Relaxed structures: Cr4AuGaC2

One point defect at a time was put into Cr4AuGaC2: C vacancy; Ga-on-Cr antisite (site 1 of 2); Cr vacancy (site 2 of 2). The perfect cell has 32 atoms. Its lattice was held, and the atoms relaxed.

A neutral C vacancy in Cr4AuGaC2 (P-6m2), 32-atom cell, relaxed in r2SCAN:
{"group": "P3m1", "cell": {"a": 5.723, "c": 12.771}, "sites": [["Au", "1c", "2/3", "1/3", 0.0111], ["Au", "3d", 0.1669, 0.3339, 0.001], ["C", "1a", 0, 0, 0.7456], ["C", "3d", 0.0002, 0.5001, 0.2552], ["C", "3d", 0.0003, 0.5001, 0.7421], ["Cr", "1b", "1/3", "2/3", 0.1808], ["Cr", "1b", "1/3", "2/3", 0.822], ["Cr", "1c", "2/3", "1/3", 0.3356], ["Cr", "1c", "2/3", "1/3", 0.66], ["Cr", "3d", 0.1521, 0.3042, 0.3343], ["Cr", "3d", 0.1657, 0.3314, 0.6604], ["Cr", "3d", 0.2966, 0.1483, 0.1824], ["Cr", "3d", 0.3386, 0.1693, 0.822], ["Ga", "1b", "1/3", "2/3", 0.4977], ["Ga", "3d", 0.3319, 0.1659, 0.4993]]}

A neutral C vacancy in Cr4AuGaC2 (P-6m2), 32-atom cell, relaxed in PBEsol:
{"group": "P3m1", "cell": {"a": 5.689, "c": 12.715}, "sites": [["Au", "1a", 0, 0, 0.0104], ["Au", "3d", 0.5002, 0.0004, 0.0013], ["C", "1b", "1/3", "2/3", 0.7456], ["C", "3d", 0.3333, 0.1666, 0.255], ["C", "3d", 0.3337, 0.1668, 0.7424], ["Cr", "1a", 0, 0, 0.3354], ["Cr", "1a", 0, 0, 0.6606], ["Cr", "1c", "2/3", "1/3", 0.1794], ["Cr", "1c", "2/3", "1/3", 0.823], ["Cr", "3d", 0.0019, 0.5009, 0.6607], ["Cr", "3d", 0.0246, 0.5123, 0.3346], ["Cr", "3d", 0.1642, 0.3284, 0.8229], ["Cr", "3d", 0.1836, 0.3672, 0.181], ["Ga", "1c", "2/3", "1/3", 0.4972], ["Ga", "3d", 0.1672, 0.3345, 0.4991]]}

A neutral Ga-on-Cr antisite (site 1 of 2) in Cr4AuGaC2 (P-6m2), 32-atom cell, spin-polarized, relaxed in r2SCAN (doubtful):
{"group": "P3m1", "cell": {"a": 5.723, "c": 12.771}, "sites": [["Au", "1b", "1/3", "2/3", 0.9992], ["Au", "3d", 0.3337, 0.1668, 0.9975], ["C", "1c", "2/3", "1/3", 0.2568], ["C", "1c", "2/3", "1/3", 0.7405], ["C", "3d", 0.1642, 0.3285, 0.2548], ["C", "3d", 0.1666, 0.3332, 0.7426], ["Cr", "1a", 0, 0, 0.1674], ["Cr", "1a", 0, 0, 0.8258], ["Cr", "1b", "1/3", "2/3", 0.6595], ["Cr", "3d", 0.0018, 0.5009, 0.1748], ["Cr", "3d", 0.3272, 0.1636, 0.3395], ["Cr", "3d", 0.3295, 0.1647, 0.6605], ["Cr", "3d", 0.5007, 0.0014, 0.8246], ["Ga", "1a", 0, 0, 0.4996], ["Ga", "1b", "1/3", "2/3", 0.353], ["Ga", "3d", 0.5051, 0.0103, 0.5051]]}

A neutral Ga-on-Cr antisite (site 1 of 2) in Cr4AuGaC2 (P-6m2), 32-atom cell, spin-polarized, relaxed in PBEsol (doubtful):
{"group": "P3m1", "cell": {"a": 5.689, "c": 12.715}, "sites": [["Au", "1b", "1/3", "2/3", 0.9991], ["Au", "3d", 0.3335, 0.1668, 0.9984], ["C", "1c", "2/3", "1/3", 0.2559], ["C", "1c", "2/3", "1/3", 0.7444], ["C", "3d", 0.1663, 0.3326, 0.2527], ["C", "3d", 0.167, 0.3341, 0.7434], ["Cr", "1a", 0, 0, 0.1749], ["Cr", "1a", 0, 0, 0.8224], ["Cr", "1b", "1/3", "2/3", 0.6602], ["Cr", "3d", 0.0012, 0.5006, 0.8224], ["Cr", "3d", 0.0016, 0.5008, 0.1748], ["Cr", "3d", 0.3266, 0.1633, 0.3352], ["Cr", "3d", 0.3327, 0.1664, 0.6628], ["Ga", "1a", 0, 0, 0.4993], ["Ga", "1b", "1/3", "2/3", 0.3554], ["Ga", "3d", 0.5063, 0.0126, 0.5063]]}

A neutral Cr vacancy (site 2 of 2) in Cr4AuGaC2 (P-6m2), 32-atom cell, spin-polarized, relaxed in r2SCAN (doubtful):
{"group": "P3m1", "cell": {"a": 5.723, "c": 12.771}, "sites": [["Au", "1b", "1/3", "2/3", 0.0033], ["Au", "3d", 0.3321, 0.1661, 0.0019], ["C", "1c", "2/3", "1/3", 0.2529], ["C", "1c", "2/3", "1/3", 0.7424], ["C", "3d", 0.1632, 0.3264, 0.2514], ["C", "3d", 0.1653, 0.3307, 0.7434], ["Cr", "1a", 0, 0, 0.8248], ["Cr", "1b", "1/3", "2/3", 0.347], ["Cr", "1b", "1/3", "2/3", 0.6588], ["Cr", "3d", 0.0106, 0.5053, 0.1782], ["Cr", "3d", 0.3246, 0.1623, 0.3356], ["Cr", "3d", 0.3316, 0.1658, 0.6603], ["Cr", "3d", 0.5002, 0.0003, 0.8264], ["Ga", "1a", 0, 0, 0.4995], ["Ga", "3d", 0.5021, 0.0042, 0.5005]]}

A neutral Cr vacancy (site 2 of 2) in Cr4AuGaC2 (P-6m2), 32-atom cell, spin-polarized, relaxed in PBEsol:
{"group": "P3m1", "cell": {"a": 5.689, "c": 12.715}, "sites": [["Au", "1b", "1/3", "2/3", 0.0026], ["Au", "3d", 0.3317, 0.1658, 0.0036], ["C", "1c", "2/3", "1/3", 0.2538], ["C", "1c", "2/3", "1/3", 0.7431], ["C", "3d", 0.162, 0.3239, 0.2515], ["C", "3d", 0.167, 0.334, 0.7446], ["Cr", "1a", 0, 0, 0.8244], ["Cr", "1b", "1/3", "2/3", 0.3404], ["Cr", "1b", "1/3", "2/3", 0.662], ["Cr", "3d", 0.0099, 0.5049, 0.1794], ["Cr", "3d", 0.3254, 0.1627, 0.335], ["Cr", "3d", 0.3325, 0.1663, 0.6616], ["Cr", "3d", 0.5009, 0.0018, 0.8239], ["Ga", "1a", 0, 0, 0.499], ["Ga", "3d", 0.5002, 0.0004, 0.4992]]}
